Relaxed structures: CsLaSTe

Films of CsLaSTe with (11-20) faces were cut to different thicknesses. Each has the bulk's composition, and bare surfaces. Indices refer to the conventional cell of the ordered crystal (R3m). The in-plane lattice was held at the bulk's, and all atoms relaxed.

The (11-20) surface of CsLaSTe (R3m), 4.5 Å film, relaxed in HSE06:
8
Lattice="8.9176 0.0082 0 -2.2968 7.4824 0 0 0 15.2304" pbc="T T F"
Te 2.23 1.564 6.133
Cs -1.166 4.033 6.223
S 4.598 5.833 6.765
La 2.402 7.42 7.247
La 3.55 3.679 7.984
S 5.747 2.091 8.465
Cs -0.018 0.292 9.007
Te 1.082 5.305 9.097

The (11-20) surface of CsLaSTe (R3m), 4.5 Å film, relaxed in PBEsol:
8
Lattice="8.7763 0 0 -2.2672 7.386 0 0 0 15.2304" pbc="T T F"
Te 2.154 1.623 6.188
Cs -1.151 3.952 6.26
S 4.558 5.707 6.828
La 2.359 7.314 7.129
La 3.493 3.621 8.101
S 5.692 2.014 8.403
Cs -0.017 0.259 8.97
Te 1.02 5.316 9.042

The (11-20) surface of CsLaSTe (R3m), 4.5 Å film, relaxed in r2SCAN:
8
Lattice="8.9361 0.0078 0 -2.3019 7.499 0 0 0 15.2304" pbc="T T F"
Te 2.223 1.593 6.144
Cs -1.174 4.04 6.212
S 4.622 5.827 6.788
La 2.409 7.431 7.204
La 3.56 3.682 8.027
S 5.773 2.077 8.442
Cs -0.023 0.291 9.018
Te 1.073 5.343 9.086

The (11-20) surface of CsLaSTe (R3m), 6.7 Å film, relaxed in HSE06:
12
Lattice="8.9176 0.0082 0 -2.2968 7.4824 0 0 0 17.4607" pbc="T T F"
Cs 7.537 3.994 6.022
Te 2.478 1.9 6.15
S 4.513 5.632 6.753
La 2.479 7.411 6.768
Cs 0.079 0.249 8.73
S 5.736 1.679 8.73
La 3.624 3.751 8.73
Te 0.872 5.532 8.73
S 4.513 5.632 10.707
La 2.479 7.411 10.692
Te 2.478 1.9 11.311
Cs 7.537 3.994 11.439

The (11-20) surface of CsLaSTe (R3m), 6.7 Å film, relaxed in PBEsol:
12
Lattice="8.7763 0 0 -2.2672 7.386 0 0 0 17.4607" pbc="T T F"
Cs 7.441 3.852 6.147
Te 2.4 1.908 6.222
S 4.457 5.569 6.784
La 2.432 7.327 6.762
Cs 0.063 0.229 8.73
S 5.653 1.66 8.73
La 3.558 3.709 8.73
Te 0.844 5.489 8.73
S 4.457 5.569 10.677
La 2.432 7.327 10.699
Te 2.4 1.908 11.239
Cs 7.441 3.852 11.314

The (11-20) surface of CsLaSTe (R3m), 6.7 Å film, relaxed in r2SCAN:
12
Lattice="8.9361 0.0078 0 -2.3019 7.499 0 0 0 17.4607" pbc="T T F"
Cs 7.551 3.929 6.069
Te 2.483 1.929 6.158
S 4.53 5.665 6.76
La 2.482 7.435 6.754
Cs 0.074 0.251 8.73
S 5.756 1.699 8.73
La 3.628 3.77 8.73
Te 0.867 5.555 8.73
S 4.53 5.665 10.701
La 2.482 7.435 10.707
Te 2.483 1.929 11.303
Cs 7.551 3.929 11.392

The (11-20) surface of CsLaSTe (R3m), 8.9 Å film, relaxed in HSE06:
16
Lattice="8.9176 0.0082 0 -2.2968 7.4824 0 0 0 19.6911" pbc="T T F"
Cs -1.188 3.944 6.046
Te 2.415 1.903 6.109
S 4.517 5.659 6.702
La 4.765 0.008 6.89
Cs -0.002 0.118 8.518
La 3.595 3.757 8.482
Te 0.939 5.618 8.746
S 5.683 1.728 8.789
Te 2.087 1.877 10.945
S 4.534 5.47 10.902
La 4.743 0.016 11.21
Cs -1.15 3.86 11.173
La 3.617 3.749 12.801
S 5.665 1.918 12.989
Cs -0.04 0.203 13.645
Te 1.266 5.644 13.582

The (11-20) surface of CsLaSTe (R3m), 8.9 Å film, relaxed in PBEsol:
16
Lattice="8.7763 0 0 -2.2672 7.386 0 0 0 19.6911" pbc="T T F"
Te 2.317 1.892 6.231
Cs -1.177 3.834 6.196
S 4.461 5.584 6.753
La 4.697 0.015 6.864
La 3.544 3.719 8.544
Cs -0.007 0.097 8.585
S 5.615 1.698 8.782
Te 0.926 5.579 8.756
Te 2.059 1.886 10.935
S 4.481 5.391 10.909
La 4.678 0.026 11.147
Cs -1.141 3.79 11.106
La 3.563 3.708 12.828
S 5.594 1.891 12.938
Cs -0.044 0.141 13.495
Te 1.184 5.585 13.46

The (11-20) surface of CsLaSTe (R3m), 8.9 Å film, relaxed in r2SCAN:
16
Lattice="8.9361 0.0078 0 -2.3019 7.499 0 0 0 19.6911" pbc="T T F"
Te 2.411 1.92 6.125
Cs 7.713 3.91 6.096
S 4.536 5.674 6.711
La 4.784 0.014 6.855
Cs -0.006 0.114 8.547
La 3.602 3.77 8.496
Te 0.95 5.649 8.734
S 5.711 1.742 8.77
S 4.56 5.491 10.921
Te 2.101 1.9 10.957
Cs -1.157 3.864 11.144
La 4.753 0.021 11.195
La 3.633 3.763 12.836
S 5.687 1.925 12.98
Cs 8.864 0.161 13.595
Te 1.26 5.67 13.566

The (11-20) surface of CsLaSTe (R3m), 11.2 Å film, relaxed in HSE06:
20
Lattice="8.9176 0.0082 0 -2.2968 7.4824 0 0 0 21.9215" pbc="T T F"
Cs 7.669 4.016 5.939
Te 2.481 1.943 6.068
S 4.555 5.68 6.747
La 2.49 7.476 6.803
Cs 0.069 0.191 8.516
La 3.603 3.772 8.594
Te 0.913 5.614 8.667
S 5.702 1.684 8.767
Te 2.202 1.983 10.961
Cs 7.63 3.723 10.961
S 4.425 5.394 10.961
La 2.45 7.459 10.961
S 5.702 1.684 13.155
La 3.603 3.772 13.328
Te 0.913 5.614 13.254
Cs 0.069 0.191 13.406
La 2.49 7.476 15.118
S 4.555 5.68 15.175
Te 2.481 1.943 15.853
Cs 7.669 4.016 15.983

The (11-20) surface of CsLaSTe (R3m), 11.2 Å film, relaxed in PBEsol:
20
Lattice="8.7763 0 0 -2.2672 7.386 0 0 0 21.9215" pbc="T T F"
Cs 7.565 3.865 6.129
Te 2.362 1.93 6.209
La 4.697 0.001 6.809
S 4.48 5.612 6.792
Cs 0.045 0.149 8.606
La 3.553 3.737 8.637
Te 0.901 5.571 8.726
S 5.631 1.673 8.762
La 4.699 0.004 10.961
Te 2.172 1.971 10.961
Cs 7.53 3.652 10.961
S 4.396 5.344 10.961
S 5.631 1.673 13.159
Te 0.901 5.571 13.195
Cs 0.045 0.149 13.315
La 3.553 3.737 13.285
La 4.697 0.001 15.112
S 4.48 5.612 15.129
Te 2.362 1.93 15.713
Cs 7.565 3.865 15.792

The (11-20) surface of CsLaSTe (R3m), 11.2 Å film, relaxed in r2SCAN:
20
Lattice="8.9361 0.0078 0 -2.3019 7.499 0 0 0 21.9215" pbc="T T F"
Cs 7.677 3.953 6.002
Te 2.46 1.956 6.093
S 4.565 5.704 6.744
La 2.49 7.498 6.773
Cs 0.051 0.171 8.559
La 3.614 3.792 8.592
S 5.726 1.701 8.744
Te 0.922 5.643 8.671
Te 2.225 2.001 10.961
Cs 7.652 3.722 10.961
S 4.462 5.433 10.961
La 2.464 7.49 10.961
S 5.726 1.701 13.177
La 3.614 3.792 13.33
Te 0.922 5.643 13.251
Cs 0.051 0.171 13.362
La 2.49 7.498 15.149
S 4.565 5.704 15.178
Te 2.46 1.956 15.828
Cs 7.677 3.953 15.919
